Ag2Cu7 (C2/m)

The starting structure is a calculated one from the Open Quantum Materials Database.

How was it computed?
We optimised the atoms and lattice with plane-wave r2SCAN in our DFT code, keeping the symmetry. We then ran the hybrid HSE06 (our DFT code) on the result. For comparison we relaxed it with PBEsol (our DFT code) and the machine-learned potential MACE-MPA-0.

Computing times, on virtual CPUs of a shared AMD EPYC server
Method | k-points | One run
r2SCAN (our DFT code) | 11×11×4 | 70 s on 2 CPUs
r2SCAN (VASP) | 11×11×4 | not given
PBEsol (our DFT code) | 11×11×4 | 90 s on 1 CPU
HSE06 (our DFT code) | 10×10×4 | 68 s on 8 CPUs
MACE-MPA-0 | n/a | under 1 s on 1 CPU
One run is the wall time to compute the 9-atom cell from scratch, at fixed geometry with those k-points, plus any analysis of its bands, orbitals and charges, which differs between methods.

HSE06 tends to make a metal's bands too wide and its moments too large, so a GGA is often nearer to measurement. The density of states is a broadened average over interpolated bands, and can be 20% or more from the value at the Fermi level itself.

Where are the atoms?
The crystal is monoclinic (C2/m). Its primitive cell in fractional coordinates:
a, b, c = 2.664, 5.544, 8.323 Å; α, β, γ = 104.57°, 90°, 103.9°
Cu 0 0 0
Cu 0.9943 0.9887 0.7014
Cu 0.0057 0.0113 0.2986
Cu 0.67 0.34 0.2052
Cu 0.33 0.66 0.7948
Cu 0.6662 0.3324 0.8978
Cu 0.3338 0.6676 0.1022
Ag 0.6521 0.3041 0.5578
Ag 0.3479 0.6959 0.4422

What is known of its stability?
At 0 K, PBEsol finds no imaginary vibration at the zone centre. In r2SCAN it is unstable against its elements.

What does the calculation predict?
Property | r2SCAN | HSE06 | PBEsol | MACE-MPA-0
Formation energy (eV/atom) | 0.071 | n/a | 0.062 | 0.060
Volume per atom (Å³) | 12.81 | n/a | 12.58 | 13.43
Bulk modulus (GPa) | n/a | n/a | 151 | 113
Density of states at E_F (states/eV per atom) | 0.27 | 0.20 | 0.28 | n/a
Highest phonon at Γ (cm⁻¹) | n/a | n/a | 254 | 230

It has no band gap in r2SCAN. It has none in HSE06 either.